Relaxed structures: Ba3SrSi8

In Ba3SrSi8, one Si atom in 24 (site 3 of 4) was replaced by Ge or In. All runs used one cell of 36 atoms, in which the atoms and the lattice relaxed.

Ba3SrSi8 (C2/m), relaxed in PBEsol (VASP):
{"group": "C2/m", "cell": {"a": 12.505, "b": 4.022, "c": 12.473, "beta": 111.97}, "sites": [["Ba", "2b", 0, 0.5, 0], ["Ba", "4i", 0.2493, 0, 0.2496], ["Si", "4i", 0.0562, 0, 0.7726], ["Si", "4i", 0.0569, 0.5, 0.2775], ["Si", "4i", 0.1903, 0.5, 0.4753], ["Si", "4i", 0.1938, 0, 0.9706], ["Sr", "2c", 0, 0, 0.5]]}

Ge substituting for Si (site 3 of 4) in Ba3SrSi8 (C2/m), 1 in 24, relaxed in PBEsol (VASP):
36
Lattice="6.2617 6.0439 0.1099 -6.2617 6.0439 -0.1099 -4.8774 0 11.4986" pbc="T T T"
Si -2.57 4.027 0.295
Si -2.57 8.06 0.295
Si 3.696 6.044 0.357
Si -1.813 4.034 2.607
Si -1.813 8.054 2.607
Ba -4.353 6.044 2.819
Ge 4.398 6.044 2.757
Ba 1.9 4.023 2.924
Ba 1.9 8.065 2.924
Si -0.601 2.045 3.201
Si -0.633 6.044 3.197
Si -0.601 10.043 3.201
Si -6.2 4.024 5.403
Si -6.2 8.064 5.403
Si 0.063 6.044 5.505
Sr -2.438 4.029 5.748
Sr -8.707 6.044 5.673
Sr -2.438 8.059 5.748
Si -4.944 6.044 5.989
Si 1.321 4.031 6.101
Si 1.321 8.057 6.101
Si -4.236 2.012 8.295
Si -4.241 6.044 8.295
Si -4.236 10.076 8.295
Ba -6.784 4.027 8.576
Ba -6.784 8.061 8.576
Ba -0.522 6.044 8.67
Si -9.326 6.044 8.795
Si -3.068 4.028 8.891
Si -3.068 8.06 8.891
Si -8.571 6.044 11.101
Si -2.313 4.029 11.195
Si -2.313 8.059 11.195
Ba -4.876 2.016 11.493
Ba -4.877 6.044 11.494
Ba -4.876 10.072 11.493

In substituting for Si (site 3 of 4) in Ba3SrSi8 (C2/m), 1 in 24, relaxed in PBEsol (VASP):
36
Lattice="6.2602 6.0934 0.1399 -6.2602 6.0934 -0.1399 -4.8215 0 11.5185" pbc="T T T"
Si -2.59 4.061 0.287
Si 3.596 6.093 0.293
Si -2.59 8.125 0.287
Si -1.793 4.104 2.604
Si -1.793 8.082 2.604
In 4.503 6.093 2.716
Ba -4.334 6.093 2.823
Ba 1.899 4.036 2.942
Ba 1.899 8.15 2.942
Si -0.61 6.093 3.205
Si -0.601 2.164 3.293
Si -0.601 10.023 3.293
Si -6.131 4.025 5.424
Si -6.131 8.161 5.424
Si 0.109 6.093 5.518
Sr -2.401 4.06 5.748
Sr -8.653 6.093 5.709
Sr -2.401 8.126 5.748
Si -4.909 6.093 5.997
Si 1.375 4.081 6.143
Si 1.375 8.106 6.143
Si -4.189 2.018 8.304
Si -4.207 6.093 8.303
Si -4.189 10.168 8.304
Ba -6.742 4.055 8.587
Ba -6.742 8.132 8.587
Ba -0.486 6.093 8.669
Si -9.288 6.093 8.806
Si -3.039 4.052 8.888
Si -3.039 8.134 8.888
Si -8.531 6.093 11.115
Si -2.276 4.048 11.182
Si -2.276 8.138 11.182
Ba -4.827 2.044 11.501
Ba -4.837 6.093 11.513
Ba -4.827 10.142 11.501
